Monoclinic Gd3Si2S8Br from first principles

The starting structure is Materials Project mp-1194050.

VASP relaxed the atoms and the lattice in PBE+U, with PBE PAW potentials (Si, S, Br, Gd), a 520 eV cutoff, Gaussian smearing of 0.05 eV, U = 6 eV on Gd f and 4×4×2 k-points along the computed cell's own vectors. The spins are collinear and spin–orbit coupling is left out, so no moment has an orbital part. An atom's moment is the part within a sphere round it, so the atoms' moments needn't add up to the cell's. In a test, a search of spin orders like the one below ended with antiparallel spins for three in four known antiferromagnets, and with parallel ones for seven in eight ferromagnets.

Computing times, on virtual CPUs of a shared server
Method | k-points | Work | Runs | Total CPU time
PBE+U (VASP) | 4×4×2 | 1 cell of 28 atoms, relaxed | 4 | 18 h
A total includes any relaxation, mostly from another method's geometry, and further runs for band edges, spin states, other properties or references, whose cells and meshes can differ.

The PBE+U formation energy is against the pure elements, each relaxed by the same method. It includes the fitted corrections of Wang et al. (2021) that the Materials Project uses: −0.503 eV for each S and −0.534 eV for each Br. In a test on known compounds, such values lay typically 0.05 eV per atom from measured enthalpies, and over 0.18 in one case of ten. It doesn't show whether the crystal is stable against other compounds.

The crystal is monoclinic (C2/c). Its 28-atom cell in fractional coordinates:
a, b, c = 8.779, 8.779, 10.838 Å; α, β, γ = 99.37°, 99.37°, 51.14°
Si 0.6944 0.6197 0.5229
Si 0.3803 0.3056 0.9771
Si 0.3056 0.3803 0.4771
Si 0.6197 0.6944 0.0229
S 0.8985 0.3866 0.6408
S 0.6134 0.1015 0.8592
S 0.1015 0.6134 0.3592
S 0.3866 0.8985 0.1408
S 0.7179 0.8477 0.5882
S 0.1523 0.2821 0.9118
S 0.2821 0.1523 0.4118
S 0.8477 0.7179 0.0882
S 0.3992 0.7369 0.5314
S 0.2631 0.6008 0.9686
S 0.6008 0.2631 0.4686
S 0.7369 0.3992 0.0314
S 0.7398 0.5478 0.3284
S 0.4522 0.2602 0.1716
S 0.2602 0.4522 0.6716
S 0.5478 0.7398 0.8284
Br 0.0117 0.9883 0.75
Br 0.9883 0.0117 0.25
Gd 0.0761 0.3291 0.1801
Gd 0.6709 0.9239 0.3199
Gd 0.9239 0.6709 0.8199
Gd 0.3291 0.0761 0.6801
Gd 0.3661 0.6339 0.25
Gd 0.6339 0.3661 0.75

Spin moments in μB, in the same order of atoms:
PBE+U: 0.00 0.00 0.00 0.00 −0.02 −0.02 −0.02 −0.02 −0.02 −0.02 −0.02 −0.02 −0.02 −0.02 −0.02 −0.02 −0.03 −0.03 −0.03 −0.03 −0.02 −0.02 6.87 6.87 6.87 6.87 6.87 6.87

Property | Method and value
Net spin moment of the 28-atom cell | PBE+U gives 42.00 μB
Formation energy | PBE+U gives −1.764 eV/atom
Volume | PBE+U gives 22.85 Å³ per atom

In PBE+U the state given has parallel spins, and a gap at the computed k-points. Its spins started with sizes of 7 μB on Gd. The crystal was first relaxed from a start with parallel spins, and two other patterns of signs were then tried at that geometry. The first state is the one given. The nearest other had antiparallel spins that cancel, and lay within 1 meV per atom of Gd of it, above or below. So small a difference leaves the true order open. The relaxation kept the symmetry of the atoms and their starting spins. Any distortions of under 0.02 Å were then averaged out.